Relaxed structures: ScRh3

In ScRh3, every Rh atom was replaced by Mg or Cu. Each began in the structure of ScRh3, and the atoms and the lattice relaxed within its symmetry.

ScRh3 (P63/mmc), relaxed in PBEsol (our DFT code):
{"group": "P6_3/mmc", "cell": {"a": 5.518, "c": 4.423}, "sites": [["Rh", "6h", 0.1637, 0.3274, 0.25], ["Sc", "2d", "1/3", "2/3", 0.75]]}

ScRh3 (P63/mmc), relaxed in AM05 (VASP):
{"group": "P6_3/mmc", "cell": {"a": 5.51, "c": 4.414}, "sites": [["Rh", "6h", 0.1634, 0.3269, 0.25], ["Sc", "2d", "1/3", "2/3", 0.75]]}

ScRh3 (P63/mmc), relaxed in r2SCAN+rVV10 (our DFT code):
{"group": "P6_3/mmc", "cell": {"a": 5.534, "c": 4.437}, "sites": [["Rh", "6h", 0.1635, 0.3269, 0.25], ["Sc", "2d", "1/3", "2/3", 0.75]]}

ScRh3 (P63/mmc), relaxed in OFR2 (VASP):
{"group": "P6_3/mmc", "cell": {"a": 5.533, "c": 4.436}, "sites": [["Rh", "6h", 0.1633, 0.3266, 0.25], ["Sc", "2d", "1/3", "2/3", 0.75]]}

ScRh3 (P63/mmc), relaxed in HSE06 (our DFT code):
{"group": "P6_3/mmc", "cell": {"a": 5.537, "c": 4.435}, "sites": [["Rh", "6h", 0.1632, 0.3265, 0.25], ["Sc", "2d", "1/3", "2/3", 0.75]]}

ScRh3 (P63/mmc), relaxed in LDA (SIESTA):
{"group": "P6_3/mmc", "cell": {"a": 5.476, "c": 4.397}, "sites": [["Rh", "6h", 0.1642, 0.3284, 0.25], ["Sc", "2d", "1/3", "2/3", 0.75]]}

ScMg3 (P63/mmc), relaxed in AM05 (VASP):
{"group": "P6_3/mmc", "cell": {"a": 6.406, "c": 5.071}, "sites": [["Mg", "6h", 0.167, 0.3339, 0.25], ["Sc", "2d", "1/3", "2/3", 0.75]]}

ScMg3 (P63/mmc), relaxed in OFR2 (VASP):
{"group": "P6_3/mmc", "cell": {"a": 6.38, "c": 5.053}, "sites": [["Mg", "6h", 0.1665, 0.333, 0.25], ["Sc", "2d", "1/3", "2/3", 0.75]]}

ScCu3 (P63/mmc), relaxed in r2SCAN (our DFT code):
{"group": "P6_3/mmc", "cell": {"a": 5.54, "c": 4.263}, "sites": [["Cu", "6h", 0.1513, 0.3026, 0.25], ["Sc", "2d", "1/3", "2/3", 0.75]]}

ScCu3 (P63/mmc), relaxed in PBEsol (our DFT code):
{"group": "P6_3/mmc", "cell": {"a": 5.491, "c": 4.25}, "sites": [["Cu", "6h", 0.1526, 0.3053, 0.25], ["Sc", "2d", "1/3", "2/3", 0.75]]}

ScCu3 (P63/mmc), relaxed in AM05 (VASP):
{"group": "P6_3/mmc", "cell": {"a": 5.497, "c": 4.26}, "sites": [["Cu", "6h", 0.1527, 0.3055, 0.25], ["Sc", "2d", "1/3", "2/3", 0.75]]}

ScCu3 (P63/mmc), relaxed in r2SCAN+rVV10 (our DFT code):
{"group": "P6_3/mmc", "cell": {"a": 5.513, "c": 4.25}, "sites": [["Cu", "6h", 0.1517, 0.3034, 0.25], ["Sc", "2d", "1/3", "2/3", 0.75]]}

ScCu3 (P63/mmc), relaxed in HSE06 (our DFT code):
{"group": "P6_3/mmc", "cell": {"a": 5.606, "c": 4.326}, "sites": [["Cu", "6h", 0.1521, 0.3042, 0.25], ["Sc", "2d", "1/3", "2/3", 0.75]]}

ScCu3 (P63/mmc), held on the lattice of ScRh3, relaxed in r2SCAN (our DFT code):
{"group": "P6_3/mmc", "cell": {"a": 5.554, "c": 4.452}, "sites": [["Cu", "6h", 0.152, 0.3039, 0.25], ["Sc", "2d", "1/3", "2/3", 0.75]]}

ScCu3 (P63/mmc), held on the lattice of ScRh3, relaxed in PBEsol (our DFT code):
{"group": "P6_3/mmc", "cell": {"a": 5.518, "c": 4.422}, "sites": [["Cu", "6h", 0.153, 0.306, 0.25], ["Sc", "2d", "1/3", "2/3", 0.75]]}

ScCu3 (P63/mmc), held on the lattice of ScRh3, relaxed in AM05 (VASP):
{"group": "P6_3/mmc", "cell": {"a": 5.511, "c": 4.414}, "sites": [["Cu", "6h", 0.1534, 0.3068, 0.25], ["Sc", "2d", "1/3", "2/3", 0.75]]}

ScCu3 (P63/mmc), held on the lattice of ScRh3, relaxed in r2SCAN+rVV10 (our DFT code):
{"group": "P6_3/mmc", "cell": {"a": 5.533, "c": 4.438}, "sites": [["Cu", "6h", 0.1523, 0.3045, 0.25], ["Sc", "2d", "1/3", "2/3", 0.75]]}

ScCu3 (P63/mmc), held on the lattice of ScRh3, relaxed in HSE06 (our DFT code):
{"group": "P6_3/mmc", "cell": {"a": 5.536, "c": 4.437}, "sites": [["Cu", "6h", 0.1542, 0.3084, 0.25], ["Sc", "2d", "1/3", "2/3", 0.75]]}
